In8TeSeS6 (Cm)

This crystal was built from In4SeS3 (Pm; itself made from InS by substitution) by replacing 50% of the Se by Te in an ordered pattern.

Method
Structure relaxed by PBE in our DFT code. Also run on that structure: the hybrid HSE06@PBE (GPAW). Relaxed separately: the machine-learned potential PET-OMAD-S.

Computing times, on virtual CPUs of a shared Intel Xeon (Granite Rapids) server
Method | k-points | One run
PBE (our DFT code) | 4×4×4 | 5.2 min on 1 CPU
r2SCAN+D3(BJ)-ATM (our DFT code) | 4×4×4 | 2.3 min on 2 CPUs
HSE06@PBE (GPAW) | 2×2×2 | not given
PET-OMAD-S | n/a | under 1 s on 1 CPU
One run is the wall time to compute the 16-atom cell from scratch, at fixed geometry with those k-points, plus any analysis of its bands, orbitals and charges, which differs between methods.

The HSE06@PBE k-mesh misses a band edge, which was reached by a step of 0.31 eV along the PBE bands. Spin-orbit coupling is left out of the properties listed below, though the crystal holds Te. The formation energy's elemental references include the S8 molecule.

Structure
The crystal is monoclinic (Cm). Its primitive cell in POSCAR format:
In8TeSeS6
1.0
-5.0401 -4.0834 0.0514
5.0401 -4.0834 -0.0514
-0.1145 -4.0834 10.8438
S Te Se In
6 1 1 8
Direct
0.0402 0.617 0.8418
0.5412 0.118 0.8418
0.4594 0.8935 0.1533
0.9532 0.3874 0.1533
0.6366 0.7071 0.6564
0.1338 0.2029 0.6633
0.3404 0.3043 0.3552
0.8572 0.7947 0.3482
0.2495 0.6245 0.6241
0.7515 0.1264 0.6241
0.2593 0.843 0.3803
0.7767 0.3604 0.3803
0.1198 0.0014 0.8788
0.6211 0.5067 0.8723
0.8811 0.0005 0.1185
0.3793 0.5124 0.1083

Stability
At 0 K, PBE finds no imaginary vibration at the zone centre.

Properties
Method | Band gap (eV) | Formation energy (eV/atom) | Volume per atom (Å³) | Bulk modulus (GPa)
PBE | 1.23 | −0.468 | 27.89 | 16
HSE06@PBE | 1.76 | n/a | n/a | n/a
PET-OMAD-S | n/a | −0.477 | 24.66 | 29

In PBE the gap is indirect; the valence edge is mainly S p and Te p; the conduction edge is mainly In s and S p.